Relaxed structures: Sc4InN5

Biaxial strain was applied to Sc4InN5 in the (001) plane. Positive strain is tensile. Indices refer to the conventional cell of the ordered crystal (C2/m). On the cubic axes of the simpler crystal in which Sc and In aren't told apart, (001) is of the type {311}. The atoms and the rest of the lattice relaxed, so that the only stress is the imposed one.

Sc4InN5 (C2/m), relaxed in r2SCAN (VASP):
{"group": "C2/m", "cell": {"a": 10.628, "b": 3.219, "c": 7.857, "beta": 119.33}, "sites": [["In", "2c", 0, 0, 0.5], ["N", "2a", 0, 0, 0], ["N", "4i", 0.1041, 0.5, 0.3953], ["N", "4i", 0.2042, 0, 0.8072], ["Sc", "4i", 0.1005, 0.5, 0.9012], ["Sc", "4i", 0.1993, 0, 0.2989]]}

Sc4InN5 (C2/m), -1% biaxial strain in the (001) plane, relaxed in r2SCAN (VASP):
{"group": "C2/m", "cell": {"a": 10.521, "b": 3.186, "c": 7.866, "beta": 118.82}, "sites": [["In", "2c", 0, 0, 0.5], ["N", "2a", 0, 0, 0], ["N", "4i", 0.1039, 0.5, 0.3956], ["N", "4i", 0.2046, 0, 0.8077], ["Sc", "4i", 0.1006, 0.5, 0.9016], ["Sc", "4i", 0.1995, 0, 0.2988]]}

Sc4InN5 (C2/m), -1% biaxial strain in the (001) plane, relaxed in PBEsol (Quantum ESPRESSO):
{"group": "C2/m", "cell": {"a": 10.427, "b": 3.16, "c": 7.799, "beta": 118.82}, "sites": [["In", "2c", 0, 0, 0.5], ["N", "2a", 0, 0, 0], ["N", "4i", 0.1045, 0.5, 0.3948], ["N", "4i", 0.2052, 0, 0.8088], ["Sc", "4i", 0.1006, 0.5, 0.9017], ["Sc", "4i", 0.1994, 0, 0.2986]]}

Sc4InN5 (C2/m), +1% biaxial strain in the (001) plane, relaxed in r2SCAN (VASP):
{"group": "C2/m", "cell": {"a": 10.734, "b": 3.251, "c": 7.852, "beta": 119.86}, "sites": [["In", "2c", 0, 0, 0.5], ["N", "2a", 0, 0, 0], ["N", "4i", 0.1044, 0.5, 0.3948], ["N", "4i", 0.2037, 0, 0.8068], ["Sc", "4i", 0.1003, 0.5, 0.9009], ["Sc", "4i", 0.199, 0, 0.2989]]}

Sc4InN5 (C2/m), +1% biaxial strain in the (001) plane, relaxed in PBEsol (Quantum ESPRESSO):
{"group": "C2/m", "cell": {"a": 10.638, "b": 3.224, "c": 7.782, "beta": 119.82}, "sites": [["In", "2c", 0, 0, 0.5], ["N", "2a", 0, 0, 0], ["N", "4i", 0.1051, 0.5, 0.394], ["N", "4i", 0.2042, 0, 0.8078], ["Sc", "4i", 0.1004, 0.5, 0.901], ["Sc", "4i", 0.1988, 0, 0.2987]]}

Sc4InN5 (C2/m), +2% biaxial strain in the (001) plane, relaxed in r2SCAN (VASP):
{"group": "C2/m", "cell": {"a": 10.84, "b": 3.283, "c": 7.853, "beta": 120.43}, "sites": [["In", "2c", 0, 0, 0.5], ["N", "2a", 0, 0, 0], ["N", "4i", 0.1047, 0.5, 0.3943], ["N", "4i", 0.2031, 0, 0.8062], ["Sc", "4i", 0.1002, 0.5, 0.9006], ["Sc", "4i", 0.1987, 0, 0.299]]}

Sc4InN5 (C2/m), +2% biaxial strain in the (001) plane, relaxed in PBEsol (Quantum ESPRESSO):
{"group": "C2/m", "cell": {"a": 10.743, "b": 3.256, "c": 7.78, "beta": 120.37}, "sites": [["In", "2c", 0, 0, 0.5], ["N", "2a", 0, 0, 0], ["N", "4i", 0.1054, 0.5, 0.3934], ["N", "4i", 0.2036, 0, 0.8073], ["Sc", "4i", 0.1003, 0.5, 0.9008], ["Sc", "4i", 0.1985, 0, 0.2988]]}

Sc4InN5 (C2/m), +2% biaxial strain in the (001) plane, other dimensions held, relaxed in r2SCAN (VASP):
{"group": "C2/m", "cell": {"a": 10.84, "b": 3.283, "c": 7.894, "beta": 119.81}, "sites": [["In", "2c", 0, 0, 0.5], ["N", "2a", 0, 0, 0], ["N", "4i", 0.1044, 0.5, 0.3948], ["N", "4i", 0.2038, 0, 0.8068], ["Sc", "4i", 0.1006, 0.5, 0.901], ["Sc", "4i", 0.1985, 0, 0.2988]]}

Sc4InN5 (C2/m), +2% biaxial strain in the (001) plane, other dimensions held, relaxed in PBEsol (Quantum ESPRESSO):
{"group": "C2/m", "cell": {"a": 10.743, "b": 3.256, "c": 7.826, "beta": 119.79}, "sites": [["In", "2c", 0, 0, 0.5], ["N", "2a", 0, 0, 0], ["N", "4i", 0.105, 0.5, 0.3939], ["N", "4i", 0.2043, 0, 0.8079], ["Sc", "4i", 0.1007, 0.5, 0.9012], ["Sc", "4i", 0.1982, 0, 0.2985]]}
